Relaxed structures: Fe2CoPd

The amount of Rh in Fe2CoPd was varied, by putting it in place of one Co atom (14-fold site) in cells of 48 and 24 atoms. In each cell the atoms and the lattice relaxed.

Rh substituting for Co (14-fold site) in Fe2CoPd (P4/mmm), 8.33% Rh, spin-polarized, relaxed in PBEsol:
{"group": "I4/mmm", "cell": {"a": 5.432, "c": 39.72}, "sites": [["Co", "2a", 0, 0, 0], ["Co", "4c", 0, 0.5, 0], ["Co", "4e", 0, 0, 0.0758], ["Co", "4e", 0, 0, 0.4265], ["Co", "8g", 0, 0.5, 0.0745], ["Fe", "16m", 0.2444, 0.2444, 0.0385], ["Fe", "16m", 0.2468, 0.2468, 0.3875], ["Fe", "16m", 0.2487, 0.2487, 0.2043], ["Pd", "4d", 0, 0.5, 0.25], ["Pd", "4e", 0, 0, 0.1577], ["Pd", "4e", 0, 0, 0.2502], ["Pd", "4e", 0, 0, 0.3412], ["Pd", "8g", 0, 0.5, 0.1582], ["Rh", "2b", 0, 0, 0.5]]}

Rh substituting for Co (14-fold site) in Fe2CoPd (P4/mmm), 16.7% Rh, spin-polarized, relaxed in PBEsol:
{"group": "I4/mmm", "cell": {"a": 3.847, "c": 39.93}, "sites": [["Co", "2b", 0, 0, 0.5], ["Co", "4e", 0, 0, 0.0759], ["Co", "4e", 0, 0, 0.4241], ["Fe", "8g", 0, 0.5, 0.04], ["Fe", "8g", 0, 0.5, 0.1134], ["Fe", "8g", 0, 0.5, 0.2046], ["Pd", "4e", 0, 0, 0.1589], ["Pd", "4e", 0, 0, 0.25], ["Pd", "4e", 0, 0, 0.3412], ["Rh", "2a", 0, 0, 0]]}
